Computed properties of SnSi5C6 (Pmm2)

The starting structure is that of SiC (F-43m), with 1/6 of the Si replaced by Sn in one ordered arrangement.

Method
Structure relaxed by r2SCAN in our DFT code. Relaxed separately: the hybrid HSE06 (VASP).

Computing times, on virtual CPUs of a shared AMD EPYC server
Method | k-points | One run
r2SCAN (our DFT code) | 8×3×6 | 41 s on 1 CPU
GLLB-SC (GPAW) | 8×3×6 | not given
HISS (our DFT code) | 5×2×4 | 60 s on 1 CPU
HSE06 (VASP) | 5×2×4 | not given
One run is the wall time to compute the 12-atom cell from scratch, at fixed geometry with those k-points, plus any analysis of its bands, orbitals and charges, which differs between methods. Semilocal runs correct the energies, forces and stresses of HISS (our DFT code) and HSE06 (VASP) for a coarse k-mesh, and a single run's time leaves them out.

The formation energy's elemental references include diamond-cubic C. For the thermal conductivity, force constants were fitted to randomly displaced supercells, with k-meshes of their own, for the phonons' Boltzmann equation with three-phonon, four-phonon and isotope scattering. The crystal is perfect, ordered and at its 0 K volume, and conduction and scattering by electrons are left out. With r2SCAN or PBEsol, half of about 90 measured crystals came within a fifth and nine in ten within a factor of 2, not counting the softest and most anharmonic, for which no value is given. A random alloy can conduct several times less than an ordered one, and tens of times less if its masses differ widely. A learned potential lacks long-range dipole forces, and is typically 10 to 25% from DFT. The HSE06 k-mesh is coarse, which can put its gap about 0.05 eV off.

Structure
Orthorhombic, Pmm2 (No. 25), with a = 3.153 Å, b = 9.505 Å, c = 4.466 Å
C 1a (0, 0, 0.937), 2h (1/2, 0.187, 0.515), 2g (0, 0.337, 0.009), 1d (1/2, 1/2, 0.507)
Si 2g (0, 0.177, 0.748), 2h (1/2, 0.341, 0.254), 1b (0, 1/2, 0.754)
Sn 1c (1/2, 0, 0.248)

Properties
Band gap (eV): r2SCAN gives 1.17, HSE06 gives 1.66
Formation energy (eV/atom): r2SCAN gives −0.122, HSE06 gives −0.072
Volume per atom (Å³): r2SCAN gives 11.15, HSE06 gives 11.06
Mean lattice thermal conductivity at 300 K (W/(m K)): r2SCAN gives 141

In r2SCAN the gap is indirect; the valence edge is mainly C p. The hybrid HISS in our DFT code disagrees on the band gap, giving 2.10 eV. The cohesive energies that follow leave out zero-point motion and spin-orbit coupling. Auxiliary-field quantum Monte Carlo (AFQMC, in our DFT code with VASP) gives a cohesive energy of 6.15 ± 0.06 eV/atom at the r2SCAN geometry, while PBEsol gives 6.53, r2SCAN gives 6.08, Hartree-Fock gives 4.11 and the RPA on Hartree-Fock's orbitals gives 5.75.

Stability
At 0 K, r2SCAN finds no imaginary vibration at the zone centre.